Relaxed structures: HfZrO4

Biaxial strain was applied to HfZrO4 in the (100) plane. Positive strain is tensile. Indices refer to the conventional cell of the ordered crystal (Pc). The atoms and the rest of the lattice relaxed, so that the only stress is the imposed one.

HfZrO4 (Pc), -2% biaxial strain in the (100) plane, relaxed in LDA (VASP):
{"group": "Pc", "cell": {"a": 5.136, "b": 5.056, "c": 5.116, "beta": 99.29}, "sites": [["Hf", "2a", 0.2771, 0.2897, 0.7067], ["O", "2a", 0.081, 0.3963, 0.3266], ["O", "2a", 0.4464, 0.0078, 0.9844], ["O", "2a", 0.5479, 0.4914, 0.0133], ["O", "2a", 0.9225, 0.1079, 0.6781], ["Zr", "2a", 0.725, 0.2107, 0.2909]]}

HfZrO4 (Pc), -1% biaxial strain in the (100) plane, relaxed in LDA (VASP):
{"group": "Pc", "cell": {"a": 5.103, "b": 5.107, "c": 5.168, "beta": 99.45}, "sites": [["Hf", "2a", 0.2781, 0.2912, 0.707], ["O", "2a", 0.0774, 0.4046, 0.3336], ["O", "2a", 0.4452, 0.0078, 0.9825], ["O", "2a", 0.5492, 0.4915, 0.0152], ["O", "2a", 0.9261, 0.0998, 0.6709], ["Zr", "2a", 0.724, 0.2092, 0.2907]]}

HfZrO4 (Pc), +1% biaxial strain in the (100) plane, relaxed in LDA (VASP):
{"group": "Pc", "cell": {"a": 5.025, "b": 5.211, "c": 5.273, "beta": 99.52}, "sites": [["Hf", "2a", 0.2793, 0.294, 0.7083], ["O", "2a", 0.0734, 0.4142, 0.3431], ["O", "2a", 0.4435, 0.0085, 0.9789], ["O", "2a", 0.5515, 0.4909, 0.0188], ["O", "2a", 0.9299, 0.0908, 0.6614], ["Zr", "2a", 0.7224, 0.2065, 0.2895]]}

HfZrO4 (Pc), +2% biaxial strain in the (100) plane, relaxed in LDA (VASP):
{"group": "Pc", "cell": {"a": 4.985, "b": 5.262, "c": 5.325, "beta": 99.52}, "sites": [["Hf", "2a", 0.2798, 0.2955, 0.7092], ["O", "2a", 0.0727, 0.4158, 0.3456], ["O", "2a", 0.4429, 0.0094, 0.9769], ["O", "2a", 0.5523, 0.4903, 0.0209], ["O", "2a", 0.9306, 0.0893, 0.6588], ["Zr", "2a", 0.7218, 0.205, 0.2887]]}

HfZrO4 (Pc), +2% biaxial strain in the (100) plane, other dimensions held, relaxed in LDA (VASP):
{"group": "Pc", "cell": {"a": 5.065, "b": 5.262, "c": 5.325, "beta": 99.75}, "sites": [["Hf", "2a", 0.278, 0.2956, 0.7088], ["O", "2a", 0.0696, 0.4202, 0.3488], ["O", "2a", 0.4467, 0.0085, 0.976], ["O", "2a", 0.5484, 0.4915, 0.0219], ["O", "2a", 0.934, 0.0846, 0.6553], ["Zr", "2a", 0.7233, 0.2051, 0.2892]]}
